Triclinic HfTiCr6C4N4 from first principles

HfTiCr6C4N4 was modelled from HfMo3C2N2 (C2/m; itself made from MoN by substitution) by replacing Mo by Cr, then replacing 50% of the Hf by Ti in an ordered pattern.

We optimised the atoms and lattice with plane-wave r2SCAN in our DFT code, keeping the symmetry. For comparison we relaxed it with the hybrid HSE06 (our DFT code) and PBEsol (our DFT code).

Computing times, on virtual CPUs of a shared Intel Xeon server
Method | k-points | One run
r2SCAN (our DFT code) | 6×7×6 | 2.7 min on 4 CPUs
r2SCAN (VASP) | 6×7×6 | not given
PBEsol (our DFT code) | 6×7×6 | 99 s on 6 CPUs
mBEEF (VASP) | 6×7×6 | not given
r2SCAN+rVV10 (our DFT code) | 6×7×6 | 3.3 min on 2 CPUs
HSE06 (our DFT code) | 6×7×6 | 2.6 min on 16 CPUs
HSEsol (our DFT code) | 6×7×6 | 2 min on 16 CPUs
PBEsol+DMFT (w2dynamics) | 8×6×6 | not given
One run is the wall time to compute the 16-atom cell from scratch, at fixed geometry with those k-points, plus any analysis of its bands, orbitals and charges, which differs between methods. DMFT's k-points and times are for primitive cells, which can have fewer atoms, and one run covers its bands and all the iterations of its loop.

The properties listed below are for a state with no moment on Cr. The formation energy's elemental references include diamond-cubic C. HSE06 tends to make a metal's bands too wide and its moments too large, so a GGA is often nearer to measurement. The density of states is a broadened average over interpolated bands, and can be 20% or more from the value at the Fermi level itself.

The crystal is triclinic (P-1). Its primitive cell in fractional coordinates:
a, b, c = 5.625, 5.622, 5.907 Å; α, β, γ = 117.96°, 76.76°, 119.8°
C 0.3238 0.8061 0.2625
C 0.8288 0.2989 0.2538
C 0.1712 0.7011 0.7462
C 0.6762 0.1939 0.7375
N 0.6694 0.7097 0.7354
N 0.1575 0.1987 0.7374
N 0.8425 0.8013 0.2626
N 0.3306 0.2903 0.2646
Cr 0.0082 0.7395 0.5
Cr 0.512 0.2381 0.4931
Cr 0.488 0.7619 0.5069
Cr 0.9918 0.2605 0.5
Cr 0 0.5 0
Cr 0.5 0 0
Ti 0 0 0
Hf 0.5 0.5 0

At 0 K, the machine-learned potential SevenNet-l3i5 finds it unstable, with imaginary vibration at the zone centre (down to 97i cm⁻¹). Its r2SCAN energy of mixing from HfCr3C2N2 and TiCr3C2N2 in the C2/m structure is +6 meV/atom.

Property | Method and value
Formation energy (eV/atom) | r2SCAN gives −0.386, HSE06 gives 0.014, PBEsol gives −0.498
Volume per atom (Å³) | r2SCAN gives 8.95, HSE06 gives 8.77, PBEsol gives 8.76
Density of states within 0.4 eV of E_F (states/eV per atom) | r2SCAN gives 0.49, HSE06 gives 0.22, PBEsol gives 0.49

It has no band gap in r2SCAN, and the states at the Fermi level are mainly Cr d. It has none in HSE06 or HSEsol either. Dynamical mean-field theory (PBEsol+DMFT in w2dynamics; U = 5.7 eV and J = 0.7 eV on Cr d; U = 4.6 eV and J = 0.57 eV on Ti d; a static U of 6 eV on N p) describes the paramagnet at 600 K. Such results depend on U and J, and some true Mott insulators stay metals. The paramagnet is a Fermi liquid. It has a mass enhancement of 1.4 and no large unscreened d moment.